Relaxed structures: ZrTiMn4

Superlattices of ZrTiMn4 and ZrTiCo4 were built with (001) interfaces. Each has n planes of Mn and then n of Co, and n was varied. Each stands free: its atoms and lattice relaxed, so the two kinds of layer share one in-plane lattice. The two pure crystals are given unstrained, in the same structure.

ZrTiMn4 (F-43m), spin-polarized, relaxed in r2SCAN (doubtful):
{"group": "F-43m", "cell": {"a": 6.948}, "sites": [["Mn", "16e", 0.1249, 0.1249, 0.6249], ["Ti", "4c", 0.25, 0.25, 0.25], ["Zr", "4a", 0, 0, 0]]}

ZrTiMn2Co2 (Imm2), 1 + 1 superlattice, spin-polarized, relaxed in r2SCAN (doubtful):
{"group": "Imm2", "cell": {"a": 4.91, "b": 5.177, "c": 6.791}, "sites": [["Co", "4c", 0.2479, 0.5, 0.8769], ["Mn", "4d", 0, 0.2495, 0.6242], ["Ti", "2b", 0, 0.5, 0.2402], ["Zr", "2a", 0, 0, 0.0076]]}

ZrTiMn2Co2 (P-4m2), 2 + 2 superlattice, spin-polarized, relaxed in r2SCAN (doubtful):
{"group": "P-4m2", "cell": {"a": 4.999, "c": 6.883}, "sites": [["Co", "4j", 0, 0.2471, 0.3828], ["Mn", "4k", 0.2495, 0.5, 0.1348], ["Ti", "2g", 0, 0.5, 0.7479], ["Zr", "1a", 0, 0, 0], ["Zr", "1c", 0.5, 0.5, 0.5]]}

ZrTiCo4 (F-43m), relaxed in PBEsol:
{"group": "F-43m", "cell": {"a": 6.683}, "sites": [["Co", "16e", 0.1244, 0.1244, 0.6244], ["Ti", "4c", 0.25, 0.25, 0.25], ["Zr", "4a", 0, 0, 0]]}

ZrTiCo4 (F-43m), relaxed in r2SCAN:
{"group": "F-43m", "cell": {"a": 6.715}, "sites": [["Co", "16e", 0.1243, 0.1243, 0.6243], ["Ti", "4c", 0.25, 0.25, 0.25], ["Zr", "4a", 0, 0, 0]]}

ZrTiCo4 (F-43m), relaxed in HSE06:
{"group": "F-43m", "cell": {"a": 6.685}, "sites": [["Co", "16e", 0.124, 0.124, 0.624], ["Ti", "4c", 0.25, 0.25, 0.25], ["Zr", "4a", 0, 0, 0]]}
